Tetragonal BaHf2As2 from first principles

BaHf2As2 was derived from BaSc2As2 (I4/mmm) by replacing Sc by Hf.

How was it computed?
Structure relaxed by r2SCAN in our DFT code. Relaxed separately: the hybrid HSE06 (our DFT code).

Computing times, on virtual CPUs of a shared AMD EPYC server
Method | k-points | One run
r2SCAN (our DFT code) | 8×8×8 | 62 s on 1 CPU
r2SCAN+SOC (our DFT code) | 8×8×8 | 63 s on 2 CPUs
OFR2 (VASP) | 8×8×8 | not given
HSE06 (our DFT code) | 7×7×7 | 49 s on 6 CPUs
One run is the wall time to compute the 5-atom cell from scratch, at fixed geometry with those k-points, plus any analysis of its bands, orbitals and charges, which differs between methods.

The plasma energy is the unscreened one, from the bands' slopes on the Fermi surface, which was sampled on a fine grid of its own, and not on the k-mesh. It is not the plasmon's energy, which is shifted by transitions between bands. Among metals that have been measured, Drude fits to optical data mostly come within 10% of such values for simple and noble metals. They are up to about 40% lower for transition metals and their compounds, and lower still for strongly correlated ones. The mean over directions is a root mean square. Spin-orbit coupling can matter with Hf: in tests on metals with 5d elements, it lowered the plasma energy by 5% typically and 17% at most. The resistivity is only the part that phonons cause in a perfect, ordered crystal, by the Boltzmann equation with harmonic phonons and no thermal expansion. In tests, half of 74 compounds measured 1.1 to 2 times r2SCAN's value, or 1.2 to 2.1 times PBEsol's, in part from their defects. A quarter measured more, carbides often several times as much, and a few about a third less than was computed. Spin-orbit coupling is left out, and can matter with Hf: in tests with Ta, W, Re, Ir and Pt, leaving it out put the resistivity 4 to 36% low. The mean over directions is the inverse of the mean conductivity, and is near a polycrystal's value. HSE06 tends to make a metal's bands too wide and its moments too large, so a GGA is often nearer to measurement.

Where are the atoms?
Tetragonal, I4/mmm (No. 139), with a = 4.315 Å, c = 13.963 Å
Hf 4d (0, 1/2, 1/4)
As 4e (0, 0, 0.3678)
Ba 2a (0, 0, 0)

What does the calculation predict?
Method | Formation energy (eV/atom) | Volume per atom (Å³) | Resistivity from phonons at 300 K (mean over directions), in μΩ cm | Drude plasma energy (mean over directions), in eV
r2SCAN | −0.980 | 26.00 | 41.1 | 3.96
HSE06 | −0.934 | 25.99 | n/a | n/a

It has no band gap in r2SCAN, and the states at the Fermi level are mainly Hf d. It has none in HSE06 either.

What is known of its stability?
At 0 K, r2SCAN finds no imaginary vibration in a supercell of 135 atoms.